Relaxed structures from a DFT study of Er on Cd's site in CdS (F-43m)

They can include metastable forms and reference structures, such as a clean host or a free molecule. Learned potentials proposed many of the starting structures, and made any amorphous part.

A periodic cell (Cd26ErS27, charge +1), relaxed in r2SCAN:
54
Lattice="-8.8163 0 8.8163 0 8.8163 8.8163 -8.8163 8.8163 0" pbc="T T T"
Cd -2.973 2.979 0.031
Cd -5.835 5.845 0.022
Cd -5.878 2.945 2.939
Cd -2.942 5.884 2.944
Cd -2.975 0.036 2.978
Cd -0.028 2.98 2.971
Cd -8.787 5.839 2.98
Cd -5.847 8.805 2.97
S -4.407 4.403 4.41
S -7.347 7.349 4.41
S -10.278 10.281 4.415
Cd -5.837 0.037 5.835
Cd -8.795 2.976 5.849
Cd -0.027 5.846 5.836
Cd -2.972 8.805 5.848
Cd -2.936 2.948 5.878
Cd -11.744 5.898 5.886
Cd -5.873 5.883 5.873
Cd -8.815 8.819 5.889
Cd -5.889 11.753 5.888
S -7.35 4.414 7.347
S -10.281 7.347 7.35
S -4.411 7.35 7.349
S -7.346 10.281 7.349
S -13.216 10.281 7.351
S -10.279 13.222 7.354
Cd -5.846 2.978 8.783
Cd -2.98 5.846 8.793
Cd -8.816 5.893 8.816
Cd -11.742 8.82 8.816
Cd -5.889 8.82 8.816
Cd -8.815 11.746 8.816
Er -8.811 17.589 8.824
S -10.284 4.415 10.285
S -7.349 7.347 10.284
S -13.22 7.351 10.285
S -16.154 10.305 10.293
S -10.283 10.282 10.285
S -4.413 10.28 10.284
S -13.229 13.219 10.298
S -7.348 13.219 10.28
S -10.319 16.131 10.322
Cd -5.889 5.895 11.743
Cd -8.816 8.821 11.743
Cd -11.747 11.752 11.742
S -10.284 7.353 13.223
S -13.224 10.302 13.226
S -7.353 10.283 13.22
S -16.149 13.222 13.223
S -10.3 13.218 13.228
S -13.224 16.151 13.223
S -13.218 13.22 16.149
S -16.126 16.134 16.127
S -10.29 10.296 16.165

A periodic cell (Cd63ErS64, charge +1), relaxed in r2SCAN:
128
Lattice="-11.755 0 11.755 0 11.755 11.755 -11.755 11.755 0" pbc="T T T"
Cd -2.978 2.981 0.025
Cd -5.874 5.877 0.001
Cd -8.766 8.773 0.018
Cd -5.89 2.948 2.945
Cd -8.81 5.87 2.944
Cd -2.984 0.026 2.985
Cd -0.024 2.984 2.977
Cd -11.733 8.769 2.988
Cd -8.776 11.742 2.978
S -4.405 4.405 4.406
S -7.349 7.349 4.406
S -10.29 10.291 4.409
S -13.22 13.221 4.411
Cd -5.877 0.005 5.876
Cd -8.812 2.949 5.866
Cd -2.944 2.949 5.889
Cd -11.754 5.875 5.882
Cd -5.877 5.881 5.878
Cd -14.694 8.819 5.89
Cd -8.81 8.816 5.886
Cd -11.756 11.758 5.901
Cd -8.818 14.698 5.889
S -7.349 4.405 7.35
S -10.292 7.348 7.345
S -4.405 7.35 7.35
S -13.225 10.283 7.349
S -7.347 10.293 7.347
S -16.162 13.218 7.347
S -10.283 13.225 7.349
S -13.216 16.164 7.349
Cd -8.77 0.027 8.768
Cd -5.865 2.949 8.81
Cd -11.735 2.979 8.781
Cd -14.694 5.892 8.816
Cd -8.811 5.893 8.809
Cd -2.944 5.872 8.811
Cd -17.619 8.82 8.814
Cd -11.754 8.823 8.821
Cd -5.888 8.816 8.81
Cd -0.021 8.773 8.767
Cd -2.979 11.741 8.778
Cd -14.689 11.759 8.82
Cd -8.821 11.757 8.821
Cd -11.756 14.692 8.82
Cd -5.89 14.698 8.817
Cd -8.817 17.623 8.815
S -10.29 4.414 10.288
S -13.226 7.349 10.284
S -7.346 7.348 10.291
S -16.16 10.283 10.284
S -10.287 10.286 10.287
S -4.41 10.29 10.291
S -19.098 13.221 10.288
S -13.223 13.222 10.287
S -7.349 13.225 10.284
S -16.161 16.164 10.293
S -10.284 16.16 10.284
S -13.22 19.102 10.29
Cd -8.778 2.983 11.728
Cd -2.988 8.773 11.735
Cd -11.755 5.906 11.755
Cd -5.881 5.878 11.753
Cd -14.69 8.824 11.756
Cd -8.821 8.824 11.753
Cd -17.608 11.759 11.753
Cd -11.755 11.758 11.755
Cd -5.903 11.758 11.756
Cd -14.689 14.692 11.753
Cd -8.821 14.691 11.756
Cd -11.755 17.611 11.754
Er -11.752 23.499 11.757
S -13.221 4.415 13.221
S -16.165 7.349 13.219
S -10.284 7.349 13.226
S -19.101 10.291 13.219
S -13.223 10.286 13.223
S -7.349 10.283 13.226
S -22.03 13.236 13.235
S -16.16 13.225 13.226
S -10.287 13.222 13.223
S -4.412 13.22 13.222
S -19.104 16.161 13.234
S -13.225 16.16 13.225
S -7.347 16.163 13.217
S -16.169 19.095 13.236
S -10.288 19.101 13.219
S -13.244 22.017 13.246
Cd -14.701 5.895 14.701
Cd -8.817 5.892 14.692
Cd -17.624 8.817 14.699
Cd -11.756 8.824 14.689
Cd -5.891 8.819 14.694
Cd -14.689 11.757 14.688
Cd -8.821 11.759 14.689
Cd -17.622 14.697 14.691
Cd -11.754 14.692 14.688
Cd -14.695 17.622 14.693
S -13.218 7.349 16.165
S -16.163 10.293 16.163
S -10.284 10.284 16.161
S -19.101 13.236 16.164
S -13.227 13.226 16.16
S -7.348 13.218 16.164
S -22.03 16.162 16.162
S -16.166 16.163 16.164
S -10.293 16.163 16.162
S -19.1 19.098 16.164
S -13.236 19.094 16.169
S -16.166 22.028 16.166
Cd -11.757 5.879 17.629
Cd -14.7 8.817 17.623
Cd -8.816 8.819 17.618
Cd -17.633 11.758 17.632
Cd -11.755 11.759 17.607
Cd -14.694 14.697 17.62
Cd -17.633 17.635 17.631
S -13.22 10.292 19.101
S -16.163 13.236 19.103
S -10.29 13.221 19.099
S -19.1 16.164 19.1
S -13.236 16.159 19.105
S -22.029 19.097 19.096
S -16.164 19.098 19.099
S -19.098 22.029 19.097
S -13.233 13.231 22.037
S -16.16 16.16 22.031
S -19.095 19.095 22.028
S -22.019 22.019 22.02

A periodic cell (Cd26ErS27, charge +1), relaxed in HSE06:
54
Lattice="-8.8163 0 8.8163 0 8.8163 8.8163 -8.8163 8.8163 0" pbc="T T T"
Cd -2.973 2.981 0.031
Cd -5.829 5.84 0.023
Cd -5.877 2.949 2.941
Cd -2.944 5.886 2.944
Cd -2.98 0.038 2.982
Cd -0.029 2.983 2.972
Cd -8.79 5.835 2.986
Cd -5.84 8.804 2.975
S -4.406 4.405 4.409
S -7.347 7.348 4.407
S -10.28 10.283 4.413
Cd -5.835 0.039 5.833
Cd -8.791 2.978 5.847
Cd -0.026 5.842 5.831
Cd -2.975 8.803 5.843
Cd -2.938 2.95 5.877
Cd -11.746 5.894 5.885
Cd -5.873 5.883 5.872
Cd -8.815 8.822 5.887
Cd -5.888 11.754 5.887
S -7.347 4.412 7.346
S -10.283 7.347 7.349
S -4.408 7.348 7.349
S -13.219 10.283 7.35
S -7.347 10.283 7.349
S -10.281 13.224 7.351
Cd -5.844 2.982 8.783
Cd -2.986 5.84 8.791
Cd -8.816 5.893 8.816
Cd -11.745 8.823 8.816
Cd -5.887 8.822 8.816
Cd -8.816 11.751 8.816
Er -8.811 17.599 8.82
S -10.285 4.413 10.287
S -13.224 7.349 10.285
S -7.348 7.347 10.285
S -16.141 10.312 10.306
S -10.283 10.283 10.284
S -4.411 10.283 10.285
S -13.229 13.216 10.298
S -7.347 13.224 10.282
S -10.329 16.12 10.33
Cd -5.887 5.893 11.745
Cd -8.817 8.823 11.745
Cd -11.747 11.753 11.743
S -10.285 7.35 13.226
S -13.223 10.3 13.226
S -7.35 10.284 13.222
S -16.149 13.218 13.221
S -10.3 13.215 13.231
S -13.223 16.149 13.224
S -13.217 13.216 16.15
S -16.117 16.122 16.12
S -10.303 10.305 16.151

A periodic cell (Cd26ErS27, net moment 1 μB), relaxed in HSE06:
54
Lattice="-8.8163 0 8.8163 0 8.8163 8.8163 -8.8163 8.8163 0" pbc="T T T"
Cd -2.973 2.979 0.031
Cd -5.835 5.845 0.022
Cd -5.878 2.945 2.939
Cd -2.942 5.884 2.944
Cd -2.975 0.036 2.978
Cd -0.028 2.98 2.971
Cd -8.787 5.839 2.98
Cd -5.847 8.805 2.97
S -4.407 4.403 4.41
S -7.347 7.349 4.41
S -10.278 10.281 4.415
Cd -5.837 0.037 5.835
Cd -8.795 2.976 5.849
Cd -0.027 5.846 5.836
Cd -2.972 8.805 5.848
Cd -2.936 2.948 5.878
Cd -11.744 5.898 5.886
Cd -5.873 5.883 5.873
Cd -8.815 8.819 5.889
Cd -5.889 11.753 5.888
S -7.35 4.414 7.347
S -10.281 7.347 7.35
S -4.411 7.35 7.349
S -7.346 10.281 7.349
S -13.216 10.281 7.351
S -10.279 13.222 7.354
Cd -5.846 2.978 8.783
Cd -2.98 5.846 8.793
Cd -8.816 5.893 8.816
Cd -11.742 8.82 8.816
Cd -5.889 8.82 8.816
Cd -8.815 11.746 8.816
Er -8.811 17.589 8.824
S -10.284 4.415 10.285
S -7.349 7.347 10.284
S -13.22 7.351 10.285
S -16.154 10.305 10.293
S -10.283 10.282 10.285
S -4.413 10.28 10.284
S -13.229 13.219 10.298
S -7.348 13.219 10.28
S -10.319 16.131 10.322
Cd -5.889 5.895 11.743
Cd -8.816 8.821 11.743
Cd -11.747 11.752 11.742
S -10.284 7.353 13.223
S -13.224 10.302 13.226
S -7.353 10.283 13.22
S -16.149 13.222 13.223
S -10.3 13.218 13.228
S -13.224 16.151 13.223
S -13.218 13.22 16.149
S -16.126 16.134 16.127
S -10.29 10.296 16.165

A periodic cell (Cd26ErS27, charge +1), relaxed in DD-RSH-CAM:
54
Lattice="-8.8163 0 8.8163 0 8.8163 8.8163 -8.8163 8.8163 0" pbc="T T T"
Cd -2.973 2.981 0.03
Cd -5.828 5.839 0.022
Cd -5.877 2.948 2.941
Cd -2.944 5.886 2.943
Cd -2.981 0.037 2.982
Cd -0.028 2.983 2.973
Cd -8.791 5.834 2.987
Cd -5.839 8.804 2.976
S -4.406 4.406 4.409
S -7.347 7.349 4.406
S -10.28 10.284 4.412
Cd -5.834 0.037 5.832
Cd -8.792 2.978 5.847
Cd -0.025 5.84 5.83
Cd -2.976 8.804 5.843
Cd -2.938 2.949 5.877
Cd -11.745 5.893 5.885
Cd -5.873 5.884 5.872
Cd -8.815 8.822 5.887
Cd -5.887 11.754 5.887
S -7.348 4.412 7.346
S -10.283 7.347 7.349
S -4.407 7.349 7.349
S -13.22 10.283 7.35
S -7.347 10.283 7.349
S -10.281 13.226 7.351
Cd -5.844 2.982 8.784
Cd -2.987 5.839 8.792
Cd -8.816 5.892 8.816
Cd -11.745 8.822 8.816
Cd -5.887 8.822 8.816
Cd -8.816 11.751 8.816
Er -8.812 17.601 8.82
S -10.285 4.413 10.287
S -7.348 7.347 10.285
S -13.225 7.35 10.285
S -16.139 10.314 10.308
S -10.283 10.283 10.284
S -4.41 10.283 10.284
S -13.23 13.217 10.3
S -7.347 13.225 10.282
S -10.33 16.118 10.332
Cd -5.887 5.892 11.745
Cd -8.817 8.823 11.746
Cd -11.747 11.752 11.744
S -10.285 7.35 13.227
S -13.223 10.302 13.226
S -7.35 10.284 13.223
S -16.148 13.218 13.221
S -10.301 13.215 13.231
S -13.223 16.148 13.225
S -10.305 10.307 16.149
S -13.216 13.216 16.148
S -16.116 16.121 16.119

A periodic cell (Cd26ErS27, net moment 1 μB), relaxed in DD-RSH-CAM:
54
Lattice="-8.8163 0 8.8163 0 8.8163 8.8163 -8.8163 8.8163 0" pbc="T T T"
Cd -2.973 2.979 0.031
Cd -5.835 5.845 0.022
Cd -5.878 2.945 2.939
Cd -2.942 5.884 2.944
Cd -2.975 0.036 2.978
Cd -0.028 2.98 2.971
Cd -8.787 5.839 2.98
Cd -5.847 8.805 2.97
S -4.407 4.403 4.41
S -7.347 7.349 4.41
S -10.278 10.281 4.415
Cd -5.837 0.037 5.835
Cd -8.795 2.976 5.849
Cd -0.027 5.846 5.836
Cd -2.972 8.805 5.848
Cd -2.936 2.948 5.878
Cd -11.744 5.898 5.886
Cd -5.873 5.883 5.873
Cd -8.815 8.819 5.889
Cd -5.889 11.753 5.888
S -7.35 4.414 7.347
S -10.281 7.347 7.35
S -4.411 7.35 7.349
S -7.346 10.281 7.349
S -13.216 10.281 7.351
S -10.279 13.222 7.354
Cd -5.846 2.978 8.783
Cd -2.98 5.846 8.793
Cd -8.816 5.893 8.816
Cd -11.742 8.82 8.816
Cd -5.889 8.82 8.816
Cd -8.815 11.746 8.816
Er -8.811 17.589 8.824
S -10.284 4.415 10.285
S -7.349 7.347 10.284
S -13.22 7.351 10.285
S -16.154 10.305 10.293
S -10.283 10.282 10.285
S -4.413 10.28 10.284
S -13.229 13.219 10.298
S -7.348 13.219 10.28
S -10.319 16.131 10.322
Cd -5.889 5.895 11.743
Cd -8.816 8.821 11.743
Cd -11.747 11.752 11.742
S -10.284 7.353 13.223
S -13.224 10.302 13.226
S -7.353 10.283 13.22
S -16.149 13.222 13.223
S -10.3 13.218 13.228
S -13.224 16.151 13.223
S -13.218 13.22 16.149
S -16.126 16.134 16.127
S -10.29 10.296 16.165
